Relaxed structures: Cs2HfTiBr6

In Cs2HfTiBr6, every Ti atom was replaced by Mg, V, Zr or Cd. Each began in the structure of Cs2HfTiBr6, and the atoms and the lattice relaxed within its symmetry.

Cs2HfTiBr6 (P-3m1), spin-polarized, relaxed in RPBE (SIESTA):
{"group": "P-3m1", "cell": {"a": 8.233, "c": 6.021}, "sites": [["Br", "6i", 0.1633, 0.3266, 0.2452], ["Cs", "2d", "1/3", "2/3", 0.7495], ["Hf", "1a", 0, 0, 0], ["Ti", "1b", 0, 0, 0.5]]}

Cs2HfMgBr6 (P-3m1), unstable to distortion according to a learned potential, relaxed in RPBE (SIESTA):
{"group": "P-3m1", "cell": {"a": 8.323, "c": 6.122}, "sites": [["Br", "6i", 0.1656, 0.3312, 0.2312], ["Cs", "2d", "1/3", "2/3", 0.7466], ["Hf", "1a", 0, 0, 0], ["Mg", "1b", 0, 0, 0.5]]}

Cs2HfVBr6 (P-3m1), spin-polarized, unstable to distortion according to a learned potential, relaxed in RPBE (SIESTA) (doubtful):
{"group": "P-3m1", "cell": {"a": 8.084, "c": 6.248}, "sites": [["Br", "6i", 0.1614, 0.3228, 0.2507], ["Cs", "2d", "1/3", "2/3", 0.7541], ["Hf", "1a", 0, 0, 0], ["V", "1b", 0, 0, 0.5]]}

Cs2HfZrBr6 (P-3m1), relaxed in RPBE (SIESTA):
{"group": "P-3m1", "cell": {"a": 8.38, "c": 5.908}, "sites": [["Br", "6i", 0.1666, 0.3331, 0.2438], ["Cs", "2d", "1/3", "2/3", 0.7461], ["Hf", "1a", 0, 0, 0], ["Zr", "1b", 0, 0, 0.5]]}

Cs2HfCdBr6 (P-3m1), unstable to distortion according to a learned potential, relaxed in RPBE (SIESTA):
{"group": "P-3m1", "cell": {"a": 8.323, "c": 6.37}, "sites": [["Br", "6i", 0.1699, 0.3398, 0.2031], ["Cd", "1b", 0, 0, 0.5], ["Cs", "2d", "1/3", "2/3", 0.7348], ["Hf", "1a", 0, 0, 0]]}
